Cubic YMg4In from first principles

This crystal was derived from YCu4In (F-43m) by replacing Cu by Mg.

LDA: plane-wave DFT (VASP), gave the structure
PET-OMat-S: machine-learned potential, relaxed for itself

Computing times, on virtual CPUs of a shared server
Method | k-points | One run
LDA (VASP) | 10×10×10 | 79 s on 1 CPU
PET-OMat-S | n/a | under 1 s on 1 CPU
One run is the wall time to compute the 6-atom cell from scratch, at fixed geometry with those k-points, plus any analysis of its bands, orbitals and charges, which differs between methods.

A machine-learned potential finds that this structure, once disturbed, distorts and gains at least 8 meV per atom. The density of states is a broadened average over interpolated bands, and can be 20% or more from the value at the Fermi level itself.

{"space_group": "F-43m (No. 216)", "abc_angstrom": [8.235, 8.235, 8.235], "angles": [90, 90, 90], "sites": [["Mg", "16e", 0.1253, 0.1253, 0.3747], ["Y", "4a", 0, 0, 0], ["In", "4d", 0.25, 0.25, 0.75]]}

Formation energy (eV/atom): LDA gives −0.013, PET-OMat-S gives 0.002
Volume per atom (Å³): LDA gives 23.27, PET-OMat-S gives 25.10
Density of states at E_F (states/eV per atom): LDA gives 0.64

It has no band gap in LDA.

At 0 K, PET-OMat-S finds almost no stiffness against one strain.